Ti3WNi2 (P4/mmm)

The starting structure is a calculated one from the Alexandria database (agm003435766).

Method
Our DFT code relaxed the cell in r2SCAN, with our DFT code's soft PAW datasets, plane waves to 500 eV, Gaussian smearing of 0.1 eV. That geometry also served for the hybrid HSE06 (our DFT code). A copy was also relaxed with PBEsol (our DFT code) and the machine-learned potential PET-OMat-S.

Computing times, on virtual CPUs of a shared Intel Xeon server
Method | k-points | One run
r2SCAN (our DFT code) | 12×12×4 | 82 s on 1 CPU
r2SCAN (VASP) | 12×12×4 | not given
PBEsol (our DFT code) | 12×12×4 | 58 s on 1 CPU
r2SCAN+rVV10 (our DFT code) | 12×12×4 | 53 s on 1 CPU
HSE06 (our DFT code) | 11×11×4 | 92 s on 6 CPUs
PET-OMat-S | n/a | under 1 s on 1 CPU
One run is the wall time to compute the 6-atom cell from scratch, at fixed geometry with those k-points, plus any analysis of its bands, orbitals and charges, which differs between methods.

The properties listed below are for a state with no moment on Ni. HSE06 tends to make a metal's bands too wide and its moments too large, so a GGA is often nearer to measurement. The density of states is a broadened average over interpolated bands, and can be 20% or more from the value at the Fermi level itself.

Structure
The crystal is tetragonal (P4/mmm). Its primitive cell in POSCAR format:
Ti3WNi2
1.0
3.1062 0 0
0 3.1062 0
0 0 8.8721
Ti Ni W
3 2 1
Direct
0 0 0
0 0 0.3271
0 0 0.6729
0.5 0.5 0.1529
0.5 0.5 0.8471
0.5 0.5 0.5

Properties
Property | Method and value
Formation energy (eV/atom) | r2SCAN gives −0.231, PBEsol gives −0.258, PET-OMat-S gives −0.262
Volume per atom (Å³) | r2SCAN gives 14.27, PBEsol gives 13.98, PET-OMat-S gives 14.47
Bulk modulus (GPa) | PBEsol gives 179, PET-OMat-S gives 157
Density of states at E_F (states/eV per atom) | r2SCAN gives 1.08, HSE06 gives 0.70, PBEsol gives 1.16
Shear modulus (GPa) | PBEsol gives 57, PET-OMat-S gives 51
Debye temperature from elasticity (K) | PBEsol gives 353, PET-OMat-S gives 336
Highest phonon at Γ (cm⁻¹) | PBEsol gives 293, PET-OMat-S gives 287

It has no band gap in r2SCAN, and the states at the Fermi level are mainly Ti d and Ni d. It has none in HSE06 either.

Stability
At 0 K, PBEsol finds no imaginary vibration at the zone centre, though PET-OMat-S finds it unstable, with imaginary vibration in a supercell of 24 atoms (down to 57i cm⁻¹).